Relaxed structures: Zr3TiSb4

The Ti and Zr atoms of Zr3TiSb4 were arranged in different patterns on the sites that they share. All patterns used one cell of 16 atoms with 8 of these sites, and the atoms and the lattice relaxed.

Zr3TiSb4 (P-6m2), P-6m2 order with 50% unlike pairs, relaxed in PBEsol:
{"group": "P-6m2", "cell": {"a": 4.026, "c": 26.594}, "sites": [["Sb", "1a", 0, 0, 0], ["Sb", "1b", 0, 0, 0.5], ["Sb", "2h", "1/3", "2/3", 0.1285], ["Sb", "2h", "1/3", "2/3", 0.3704], ["Sb", "2i", "2/3", "1/3", 0.2572], ["Ti", "2g", 0, 0, 0.3181], ["Zr", "2g", 0, 0, 0.1892], ["Zr", "2i", "2/3", "1/3", 0.0679], ["Zr", "2i", "2/3", "1/3", 0.4323]]}

Zr3TiSb4 (P-3m1), relaxed in PBEsol:
{"group": "P-3m1", "cell": {"a": 4.027, "c": 26.599}, "sites": [["Sb", "1a", 0, 0, 0], ["Sb", "1b", 0, 0, 0.5], ["Sb", "2c", 0, 0, 0.2431], ["Sb", "2d", "1/3", "2/3", 0.3717], ["Sb", "2d", "1/3", "2/3", 0.8856], ["Ti", "2d", "1/3", "2/3", 0.0538], ["Zr", "2d", "1/3", "2/3", 0.1825], ["Zr", "2d", "1/3", "2/3", 0.5604], ["Zr", "2d", "1/3", "2/3", 0.6961]]}

Zr3TiSb4 (P-6m2), P-6m2 order with 0% unlike pairs, relaxed in r2SCAN:
{"group": "P-6m2", "cell": {"a": 4.083, "c": 26.77}, "sites": [["Sb", "1e", "2/3", "1/3", 0], ["Sb", "1f", "2/3", "1/3", 0.5], ["Sb", "2g", 0, 0, 0.2433], ["Sb", "2h", "1/3", "2/3", 0.1138], ["Sb", "2h", "1/3", "2/3", 0.3717], ["Ti", "2g", 0, 0, 0.0609], ["Zr", "2g", 0, 0, 0.4322], ["Zr", "2i", "2/3", "1/3", 0.1761], ["Zr", "2i", "2/3", "1/3", 0.3112]]}

Zr3TiSb4 (P-6m2), P-6m2 order with 0% unlike pairs, relaxed in PBEsol:
{"group": "P-6m2", "cell": {"a": 4.027, "c": 26.582}, "sites": [["Sb", "1e", "2/3", "1/3", 0], ["Sb", "1f", "2/3", "1/3", 0.5], ["Sb", "2g", 0, 0, 0.2431], ["Sb", "2h", "1/3", "2/3", 0.1135], ["Sb", "2h", "1/3", "2/3", 0.3716], ["Ti", "2g", 0, 0, 0.061], ["Zr", "2g", 0, 0, 0.4321], ["Zr", "2i", "2/3", "1/3", 0.1756], ["Zr", "2i", "2/3", "1/3", 0.3111]]}
